Relaxed structures: CoNiSi2

In CoNiSi2, every Si atom was replaced by Ge or Sn. Each began in the structure of CoNiSi2, and the atoms and the lattice relaxed within its symmetry.

CoNiGe2 (Pmn21), relaxed in PBE (VASP):
{"group": "Pmn2_1", "cell": {"a": 3.406, "b": 5.318, "c": 5.954}, "sites": [["Co", "2a", 0, 0.7543, 0.8033], ["Ge", "2a", 0, 0.4403, 0.0821], ["Ge", "2a", 0, 0.9453, 0.4193], ["Ni", "2a", 0, 0.2561, 0.6953]]}

CoNiGe2 (Pmn21), held on the lattice of CoNiSi2, relaxed in PBE (VASP):
{"group": "Pmn2_1", "cell": {"a": 3.159, "b": 5.222, "c": 5.802}, "sites": [["Co", "2a", 0, 0.7561, 0.8089], ["Ge", "2a", 0, 0.436, 0.076], ["Ge", "2a", 0, 0.9403, 0.425], ["Ni", "2a", 0, 0.2578, 0.6901]]}
